Relaxed structures: HfPt2Se6

One point defect at a time was put into HfPt2Se6: Pt vacancy; O interstitial. The perfect cell has 36 atoms. Its lattice was held, and the atoms relaxed.

A neutral Pt vacancy in HfPt2Se6 (P-3m1), 36-atom cell, relaxed in PBE+D3(BJ) (VASP):
35
Lattice="7.4711 0 0 -3.7355 6.4701 0 0 0 16.0325" pbc="T T T"
Hf -1.816 3.298 0.009
Se 0.053 2.206 1.569
Se 3.786 2.208 1.583
Se 1.924 5.447 1.584
Se -1.808 5.462 1.576
Se 1.83 1.222 4.156
Se -0.093 4.141 4.259
Se 3.872 4.258 4.396
Se 5.698 0.582 4.717
Pt -0.332 6.325 5.507
Pt 5.612 2.897 5.612
Pt 1.863 3.279 5.593
Se -2.389 5.254 6.383
Se 1.674 5.488 6.768
Se 3.617 2.003 6.864
Se 0.091 2.136 6.964
Se 0.044 4.372 9.107
Se 1.885 1.098 9.166
Se 5.635 1.134 9.167
Se 3.753 4.351 9.156
Pt -1.847 3.281 10.441
Pt 1.888 3.27 10.446
Pt 0.016 0.032 10.463
Pt 3.771 0.054 10.469
Se 0.014 2.201 11.74
Se -1.829 5.437 11.749
Se 3.759 2.235 11.761
Se 1.881 5.419 11.753
Se 1.927 1.137 14.447
Se 5.662 1.138 14.443
Se 0.053 4.37 14.455
Se 3.791 4.37 14.452
Hf 0.054 0.054 16.022
Hf 3.801 0.067 16.028
Hf 1.928 3.292 16.024

A neutral O interstitial in HfPt2Se6 (P-3m1), 36-atom cell, relaxed in PBE+D3(BJ) (VASP):
37
Lattice="7.4711 0 0 -3.7355 6.4701 0 0 0 16.0325" pbc="T T T"
Hf 1.957 3.175 0.102
Hf -3.586 6.372 0.068
Hf -1.668 3.392 0.301
Se 3.896 2.107 1.635
Se 0.097 2.047 1.656
Se 1.982 5.276 1.701
Se -1.636 5.525 1.662
Se 1.878 1.064 4.289
Se 5.611 1.056 4.283
Se 0.015 4.287 4.29
Se 3.755 4.293 4.283
Pt 1.881 3.218 5.588
Pt 5.612 3.213 5.586
Pt 0.008 6.449 5.583
Pt 3.742 6.45 5.581
Se 0.009 2.136 6.868
Se 3.744 2.134 6.869
Se -1.866 5.373 6.862
Se 1.873 5.374 6.866
Se 1.818 1.062 9.101
Se 5.569 1.059 9.109
Se -0.065 4.303 9.094
Se 3.692 4.306 9.102
Pt 1.802 3.231 10.361
Pt 5.549 3.218 10.391
Pt -0.05 6.451 10.379
Pt 3.694 6.454 10.401
Se 3.634 2.145 11.629
Se -0.043 2.146 11.702
Se -1.901 5.373 11.703
Se 1.824 5.38 11.702
Se 5.138 1.99 14.242
Se 3.839 4.153 14.414
Se 1.917 1.016 14.527
Se 0.135 4.274 14.556
O 5.984 0.109 15.027
Hf 4.128 0.083 15.884
